Relaxed structures: Ti6BSi2

One point defect at a time was put into Ti6BSi2: B-on-Si antisite; Ti vacancy (14-fold site); Ti vacancy (11-fold site). The perfect cell has 27 atoms. Its lattice was held, and the atoms relaxed.

Ti6BSi2 (P-62m), relaxed in PBE (VASP):
{"group": "P-62m", "cell": {"a": 6.788, "c": 3.315}, "sites": [["B", "1b", 0, 0, 0.5], ["Si", "2c", "1/3", "2/3", 0], ["Ti", "3f", 0, 0.7615, 0], ["Ti", "3g", 0, 0.3994, 0.5]]}

A neutral B-on-Si antisite in Ti6BSi2 (P-62m), 27-atom cell, relaxed in PBE (VASP):
{"group": "R3", "cell": {"a": 11.757, "c": 9.946}, "sites": [["B", "3a", 0, 0, 0.8336], ["B", "9b", 0.0023, 0.6669, 0.6667], ["Si", "3a", 0, 0, 0.1698], ["Si", "3a", 0, 0, 0.4962], ["Si", "9b", 0.0004, 0.3335, 0.8333], ["Ti", "9b", 0.0767, 0.83, 0.8324], ["Ti", "9b", 0.0789, 0.8252, 0.168], ["Ti", "9b", 0.0792, 0.5872, 0.1664], ["Ti", "9b", 0.1923, 0.0639, 0.6708], ["Ti", "9b", 0.1928, 0.0642, 0.9956], ["Ti", "9b", 0.1995, 0.4647, 0.0002]]}

A neutral Ti vacancy (14-fold site) in Ti6BSi2 (P-62m), 27-atom cell, relaxed in PBE (VASP):
26
Lattice="3.3939 5.8784 -3.3153 3.3939 -5.8784 -3.3153 -6.7878 0 -3.3153" pbc="T T T"
Ti -0.782 -1.399 -8.285
Ti -0.782 1.399 -8.285
Ti -2.03 -3.525 -6.66
Ti 4.105 0 -6.657
Ti -2.03 3.525 -6.66
Ti 1.379 -2.307 -6.615
Ti -2.692 0 -6.626
B -0.065 0 -6.568
Ti 1.379 2.307 -6.615
Si 0.013 -3.911 -4.991
Si 3.409 -1.937 -4.992
Ti -0.82 -1.431 -4.974
Ti 1.607 0 -4.952
Ti -0.82 1.431 -4.974
Si 3.409 1.937 -4.992
Si 0.013 3.911 -4.991
Si -3.4 -1.96 -4.942
Si -3.4 1.96 -4.942
Ti 1.37 -2.351 -3.315
Ti -2.712 0 -3.288
B -0.019 0 -3.319
Ti 1.37 2.351 -3.315
Ti -0.814 -1.423 -1.662
Ti 1.6 0 -1.655
Ti -0.814 1.423 -1.662
B -0.092 0 -0.047

A neutral Ti vacancy (11-fold site) in Ti6BSi2 (P-62m), 27-atom cell, relaxed in PBE (VASP):
26
Lattice="3.3939 5.8784 -3.3153 3.3939 -5.8784 -3.3153 -6.7878 0 -3.3153" pbc="T T T"
Ti 1.616 0 -8.362
Ti -0.828 -1.397 -8.272
Ti -0.828 1.397 -8.272
Ti 1.381 -2.239 -6.67
B 6.707 0 -6.656
Ti 1.381 2.239 -6.67
Ti -2.129 -3.463 -6.594
Ti -2.734 0 -6.627
B 0 0 -6.607
Ti 4.064 0 -6.644
Ti -2.129 3.463 -6.594
Si 0.024 -3.904 -5.094
Si 0.024 3.904 -5.094
Si 3.392 -1.963 -4.991
Ti 1.666 0 -4.994
Si 3.392 1.963 -4.991
Ti -0.812 -1.368 -4.89
Ti -5.149 0 -4.872
Ti -0.812 1.368 -4.89
Si -3.412 -1.935 -4.837
Si -3.412 1.935 -4.837
Ti 1.381 -2.346 -3.319
B 0.194 0 -3.302
Ti 1.381 2.346 -3.319
Ti -0.823 -1.374 -1.754
Ti -0.823 1.374 -1.754
